Relaxed structures: Rh7In

In Rh7In, every Rh atom was replaced by Co or Ir. Each began in the structure of Rh7In, and the atoms and the lattice relaxed within its symmetry.

Rh7In (Fm-3m), relaxed in LDA (VASP):
{"group": "Fm-3m", "cell": {"a": 7.621}, "sites": [["In", "4b", 0, 0, 0.5], ["Rh", "4a", 0, 0, 0], ["Rh", "24d", 0, 0.25, 0.25]]}

Rh7In (Fm-3m), relaxed in TM (VASP):
{"group": "Fm-3m", "cell": {"a": 7.711}, "sites": [["In", "4b", 0, 0, 0.5], ["Rh", "4a", 0, 0, 0], ["Rh", "24d", 0, 0.25, 0.25]]}

Rh7In (Fm-3m), relaxed in HSEsol (our DFT code):
{"group": "Fm-3m", "cell": {"a": 7.614}, "sites": [["In", "4b", 0, 0, 0.5], ["Rh", "4a", 0, 0, 0], ["Rh", "24d", 0, 0.25, 0.25]]}

Rh7In (Fm-3m), relaxed in vdW-DF-cx (SIESTA):
{"group": "Fm-3m", "cell": {"a": 7.71}, "sites": [["In", "4b", 0, 0, 0.5], ["Rh", "4a", 0, 0, 0], ["Rh", "24d", 0, 0.25, 0.25]]}

Co7In (Fm-3m), spin-polarized, relaxed in LDA (VASP):
{"group": "Fm-3m", "cell": {"a": 7.071}, "sites": [["Co", "4a", 0, 0, 0], ["Co", "24d", 0, 0.25, 0.25], ["In", "4b", 0, 0, 0.5]]}

Co7In (Fm-3m), spin-polarized, relaxed in TM (VASP):
{"group": "Fm-3m", "cell": {"a": 7.22}, "sites": [["Co", "4a", 0, 0, 0], ["Co", "24d", 0, 0.25, 0.25], ["In", "4b", 0, 0, 0.5]]}

Co7In (Fm-3m), spin-polarized, relaxed in r2SCAN+rVV10 (our DFT code):
{"group": "Fm-3m", "cell": {"a": 7.255}, "sites": [["Co", "4a", 0, 0, 0], ["Co", "24d", 0, 0.25, 0.25], ["In", "4b", 0, 0, 0.5]]}

Co7In (Fm-3m), spin-polarized, relaxed in HSEsol (our DFT code):
{"group": "Fm-3m", "cell": {"a": 7.281}, "sites": [["Co", "4a", 0, 0, 0], ["Co", "24d", 0, 0.25, 0.25], ["In", "4b", 0, 0, 0.5]]}

Ir7In (Fm-3m), relaxed in TM (VASP):
{"group": "Fm-3m", "cell": {"a": 7.761}, "sites": [["In", "4b", 0, 0, 0.5], ["Ir", "4a", 0, 0, 0], ["Ir", "24d", 0, 0.25, 0.25]]}

Ir7In (Fm-3m), relaxed in r2SCAN+rVV10 (our DFT code):
{"group": "Fm-3m", "cell": {"a": 7.76}, "sites": [["In", "4b", 0, 0, 0.5], ["Ir", "4a", 0, 0, 0], ["Ir", "24d", 0, 0.25, 0.25]]}

Ir7In (Fm-3m), relaxed in HSEsol (our DFT code):
{"group": "Fm-3m", "cell": {"a": 7.7}, "sites": [["In", "4b", 0, 0, 0.5], ["Ir", "4a", 0, 0, 0], ["Ir", "24d", 0, 0.25, 0.25]]}

Ir7In (Fm-3m), relaxed in vdW-DF-cx (SIESTA):
{"group": "Fm-3m", "cell": {"a": 7.795}, "sites": [["In", "4b", 0, 0, 0.5], ["Ir", "4a", 0, 0, 0], ["Ir", "24d", 0, 0.25, 0.25]]}

Co7In (Fm-3m), held on the lattice of Rh7In, spin-polarized, relaxed in r2SCAN (our DFT code):
{"group": "Fm-3m", "cell": {"a": 7.713}, "sites": [["Co", "4a", 0, 0, 0], ["Co", "24d", 0, 0.25, 0.25], ["In", "4b", 0, 0, 0.5]]}

Co7In (Fm-3m), held on the lattice of Rh7In, spin-polarized, relaxed in PBEsol (our DFT code):
{"group": "Fm-3m", "cell": {"a": 7.673}, "sites": [["Co", "4a", 0, 0, 0], ["Co", "24d", 0, 0.25, 0.25], ["In", "4b", 0, 0, 0.5]]}

Co7In (Fm-3m), held on the lattice of Rh7In, spin-polarized, relaxed in LDA (VASP):
{"group": "Fm-3m", "cell": {"a": 7.621}, "sites": [["Co", "4a", 0, 0, 0], ["Co", "24d", 0, 0.25, 0.25], ["In", "4b", 0, 0, 0.5]]}

Co7In (Fm-3m), held on the lattice of Rh7In, spin-polarized, relaxed in TM (VASP):
{"group": "Fm-3m", "cell": {"a": 7.706}, "sites": [["Co", "4a", 0, 0, 0], ["Co", "24d", 0, 0.25, 0.25], ["In", "4b", 0, 0, 0.5]]}

Co7In (Fm-3m), held on the lattice of Rh7In, spin-polarized, relaxed in r2SCAN+rVV10 (our DFT code):
{"group": "Fm-3m", "cell": {"a": 7.687}, "sites": [["Co", "4a", 0, 0, 0], ["Co", "24d", 0, 0.25, 0.25], ["In", "4b", 0, 0, 0.5]]}

Co7In (Fm-3m), held on the lattice of Rh7In, spin-polarized, relaxed in HSE06 (our DFT code):
{"group": "Fm-3m", "cell": {"a": 7.677}, "sites": [["Co", "4a", 0, 0, 0], ["Co", "24d", 0, 0.25, 0.25], ["In", "4b", 0, 0, 0.5]]}

Co7In (Fm-3m), held on the lattice of Rh7In, spin-polarized, relaxed in HSEsol (our DFT code):
{"group": "Fm-3m", "cell": {"a": 7.614}, "sites": [["Co", "4a", 0, 0, 0], ["Co", "24d", 0, 0.25, 0.25], ["In", "4b", 0, 0, 0.5]]}
